Mn2FeCoCu4B4 (Amm2)

This crystal was modelled from MnCoNi2B2 (Fmm2; itself made from Ni2B by substitution) by replacing 50% of the Co by Fe in an ordered pattern, then replacing Ni by Cu.

Method
Structure relaxed by PBEsol in the program VASP. Relaxed separately: the machine-learned potential MACE-MPA-0.

Computing times, on virtual CPUs of a shared server
Method | k-points | One run
PBEsol (VASP) | 8×7×7 | 3.5 min on 8 CPUs
MACE-MPA-0 | n/a | under 1 s on 1 CPU
One run is the wall time to compute the 12-atom cell from scratch, at fixed geometry with those k-points, plus any analysis of its bands, orbitals and charges, which differs between methods.

The density of states is a broadened average over interpolated bands, and can be 20% or more from the value at the Fermi level itself. The formation energy's elemental references include antiferromagnetic fcc Mn. The spins were started parallel, and another order may lie lower.

Properties
Property | Method and value
Formation energy (eV/atom) | PBEsol gives −0.100, MACE-MPA-0 gives −0.096
Spin moment per atom (μB) | PBEsol gives 0.23
Volume per atom (Å³) | PBEsol gives 8.85, MACE-MPA-0 gives 9.21
Bulk modulus (GPa) | MACE-MPA-0 gives 195
Density of states within 0.4 eV of E_F (states/eV per atom) | PBEsol gives 0.64

It has no band gap in PBEsol.

Stability
At 0 K, MACE-MPA-0 finds no imaginary vibration at the zone centre.

Structure
The crystal is orthorhombic (Amm2). Its primitive cell in extended XYZ format, in Å:
12
Lattice="-4.143 0 0 0 -3.5637 -3.5967 0 -3.5637 3.5967" pbc="T T T"
B -1.072 -1.832 -1.798
B -3.071 -5.295 -1.798
B -3.071 -1.832 -1.798
B -1.072 -5.295 -1.798
Mn -2.071 -3.564 -2.452
Mn 0 -3.564 1.239
Fe -2.071 -3.564 2.409
Co 0 -3.564 -1.205
Cu -2.071 -4.727 0.007
Cu 0 -1.185 -0.004
Cu -2.071 -2.4 0.007
Cu 0 -5.942 -0.004